Relaxed structures: Hf2ZrC2N

The amount of Sn in strained Hf2ZrC2N was varied, by putting it in place of one Hf atom (next to 6 C) in cells of 54, 24 and 12 atoms. In each cell the atoms and the lattice normal to the strained plane relaxed.

Hf2ZrC2N (P3m1), under +2.4% of biaxial strain in the (0001) plane, relaxed in PBE (VASP):
{"group": "P3m1", "cell": {"a": 3.356, "c": 7.929}, "sites": [["C", "1b", "1/3", "2/3", 0.8318], ["C", "1c", "2/3", "1/3", 0.1723], ["Hf", "1a", 0, 0, 0.0005], ["Hf", "1b", "1/3", "2/3", 0.3288], ["N", "1a", 0, 0, 0.4959], ["Zr", "1c", "2/3", "1/3", 0.6707]]}

Sn substituting for Hf (next to 6 C) in Hf2ZrC2N (P3m1), under +2.4% of biaxial strain in the (0001) plane, 5.56% Sn, relaxed in PBE (VASP):
{"group": "R3m", "cell": {"a": 10.069, "c": 23.794}, "sites": [["C", "9b", 0.1081, 0.554, 0.7248], ["C", "9b", 0.1106, 0.5553, 0.3907], ["C", "9b", 0.1109, 0.5554, 0.0574], ["C", "9b", 0.2204, 0.4407, 0.6099], ["C", "9b", 0.2218, 0.4437, 0.944], ["C", "9b", 0.2221, 0.4442, 0.2774], ["Hf", "3a", 0, 0, 0.3334], ["Hf", "3a", 0, 0, 0.6668], ["Hf", "9b", 0.2209, 0.1104, 0.4431], ["Hf", "9b", 0.2217, 0.4434, 0.7763], ["Hf", "9b", 0.2221, 0.111, 0.7764], ["Hf", "18c", 0.0021, 0.3333, 0.3335], ["N", "3a", 0, 0, 0.1648], ["N", "3a", 0, 0, 0.4985], ["N", "3a", 0, 0, 0.8323], ["N", "18c", 0.0001, 0.3347, 0.4986], ["Sn", "3a", 0, 0, 0.0002], ["Zr", "9b", 0.1101, 0.555, 0.5569], ["Zr", "9b", 0.1104, 0.2208, 0.5567], ["Zr", "9b", 0.1111, 0.5555, 0.8901]]}

Sn substituting for Hf (next to 6 C) in Hf2ZrC2N (P3m1), under +2.4% of biaxial strain in the (0001) plane, 12.5% Sn, relaxed in PBE (VASP):
{"group": "P3m1", "cell": {"a": 6.713, "c": 7.939}, "sites": [["C", "1b", "1/3", "2/3", 0.1723], ["C", "1c", "2/3", "1/3", 0.8324], ["C", "3d", 0.1692, 0.3385, 0.8299], ["C", "3d", 0.3372, 0.1686, 0.1745], ["Hf", "1c", "2/3", "1/3", 0.331], ["Hf", "3d", 0.1671, 0.3342, 0.3295], ["Hf", "3d", 0.5, 0.0001, 0.0001], ["N", "1a", 0, 0, 0.4954], ["N", "3d", 0.5001, 0.0001, 0.4958], ["Sn", "1a", 0, 0, 0.0005], ["Zr", "1b", "1/3", "2/3", 0.6684], ["Zr", "3d", 0.3343, 0.1672, 0.6702]]}

Sn substituting for Hf (next to 6 C) in Hf2ZrC2N (P3m1), under +2.4% of biaxial strain in the (0001) plane, 25% Sn, relaxed in PBE (VASP):
12
Lattice="-1.6781 2.9066 0 -1.6781 -2.9066 0 0 0 15.9635" pbc="T T T"
Sn 0 0 0.001
C -1.678 0.969 1.442
Hf -1.678 -0.969 2.705
N 0 0 3.967
Zr -1.678 0.969 5.369
C -1.678 -0.969 6.659
Hf 0 0 7.988
C -1.678 0.969 9.34
Hf -1.678 -0.969 10.594
N 0 0 11.924
Zr -1.678 0.969 13.249
C -1.678 -0.969 14.562
